Relaxed structures: MgCdSnGeO6

In MgCdSnGeO6, every Sn atom was replaced by Si, Zr or Hf. Each began in the structure of MgCdSnGeO6, and the atoms and the lattice relaxed within its symmetry.

MgCdSiGeO6 (R3), relaxed in r2SCAN (VASP):
{"group": "R3", "cell": {"a": 5.073, "c": 12.673}, "sites": [["Cd", "3a", 0, 0, 0.7444], ["Ge", "3a", 0, 0, 0.5018], ["Mg", "3a", 0, 0, 0.2174], ["O", "9b", 0.0201, 0.4336, 0.7569], ["O", "9b", 0.0684, 0.7249, 0.5901], ["Si", "3a", 0, 0, 0.9981]]}

MgCdSiGeO6 (R3), relaxed in PBEsol (VASP):
{"group": "R3", "cell": {"a": 5.084, "c": 12.684}, "sites": [["Cd", "3a", 0, 0, 0.2558], ["Ge", "3a", 0, 0, 0.4983], ["Mg", "3a", 0, 0, 0.7818], ["O", "9b", 0.0098, 0.6094, 0.7432], ["O", "9b", 0.0977, 0.3539, 0.5765], ["Si", "3a", 0, 0, 0.0022]]}

MgCdZrGeO6 (R3), relaxed in PBEsol (VASP):
{"group": "R3", "cell": {"a": 5.243, "c": 14.057}, "sites": [["Cd", "3a", 0, 0, 0.2678], ["Ge", "3a", 0, 0, 0.4956], ["Mg", "3a", 0, 0, 0.7953], ["O", "9b", 0.0495, 0.6912, 0.0781], ["O", "9b", 0.0739, 0.336, 0.5661], ["Zr", "3a", 0, 0, 0.0058]]}

MgCdHfGeO6 (R3), relaxed in PBEsol (VASP):
{"group": "R3", "cell": {"a": 5.232, "c": 13.943}, "sites": [["Cd", "3a", 0, 0, 0.733], ["Ge", "3a", 0, 0, 0.5045], ["Hf", "3a", 0, 0, 0.9952], ["Mg", "3a", 0, 0, 0.2061], ["O", "9b", 0.0037, 0.4095, 0.7662], ["O", "9b", 0.0224, 0.6385, 0.2551]]}
